Relaxed structures: TaWMo2Si8

Films of TaWMo2Si8 with (010) faces were cut to different thicknesses. Each has the bulk's composition, and bare surfaces. Indices refer to the conventional cell of the ordered crystal (Cmm2). The in-plane lattice was held at the bulk's, and all atoms relaxed.

The (010) surface of TaWMo2Si8 (Cmm2), 3.9 Å film, relaxed in PBEsol (VASP):
12
Lattice="9.0807 0 0 0 4.5456 0 0 0 15.6261" pbc="T T F"
Si 0.06 0 6.596
Si 4.459 0 6.584
Si 2.283 2.273 6.585
Si 6.819 2.273 6.585
Mo 2.266 0 7.813
Ta 6.798 0 7.813
Mo 0.041 2.273 7.813
W 4.515 2.273 7.813
Si 0.06 0 9.03
Si 4.459 0 9.042
Si 2.283 2.273 9.041
Si 6.819 2.273 9.041

The (010) surface of TaWMo2Si8 (Cmm2), 7.9 Å film, relaxed in PBEsol (VASP):
24
Lattice="9.0807 0 0 0 4.5456 0 0 0 19.5742" pbc="T T F"
Si 4.442 0 6.646
Si 2.268 2.273 6.59
Si 6.819 2.273 6.568
Si 0.091 0 6.667
Ta 6.808 0 7.681
Mo 2.268 0 7.859
Mo 0.021 2.273 7.899
W 4.524 2.273 7.895
Si 2.267 2.273 9.143
Si 6.817 2.273 9.134
Si 0.013 0 9.161
Si 4.526 0 9.159
Si 2.267 0 10.431
Si 6.817 0 10.44
Si 0.013 2.273 10.413
Si 4.526 2.273 10.415
Mo 0.021 0 11.675
W 4.524 0 11.679
Mo 2.268 2.273 11.715
Ta 6.808 2.273 11.893
Si 0.091 2.273 12.907
Si 4.442 2.273 12.928
Si 2.268 0 12.985
Si 6.819 0 13.007

The (010) surface of TaWMo2Si8 (Cmm2), 11.8 Å film, relaxed in PBEsol (VASP):
36
Lattice="9.0807 0 0 0 4.5456 0 0 0 23.5222" pbc="T T F"
Si 6.819 2.273 6.543
Si 0.123 0 6.64
Si 4.406 0 6.619
Si 2.271 2.273 6.613
Ta 6.806 0 7.622
Mo 2.268 0 7.891
Mo 0.036 2.273 7.892
W 4.51 2.273 7.89
Si 4.543 0 9.139
Si 9.077 0 9.141
Si 6.819 2.273 9.103
Si 2.265 2.273 9.155
Si 6.816 0 10.42
Si 0.024 2.273 10.442
Si 4.515 2.273 10.439
Si 2.266 0 10.462
W 4.553 0 11.761
Mo 9.073 0 11.761
Mo 2.268 2.273 11.761
Ta 6.808 2.273 11.761
Si 2.266 0 13.06
Si 6.816 0 13.102
Si 0.024 2.273 13.08
Si 4.515 2.273 13.083
Si 4.543 0 14.383
Si 9.077 0 14.381
Si 2.265 2.273 14.368
Si 6.819 2.273 14.419
Mo 2.268 0 15.631
Mo 0.036 2.273 15.63
W 4.51 2.273 15.632
Ta 6.806 0 15.9
Si 0.123 0 16.882
Si 4.406 0 16.903
Si 2.271 2.273 16.91
Si 6.819 2.273 16.98
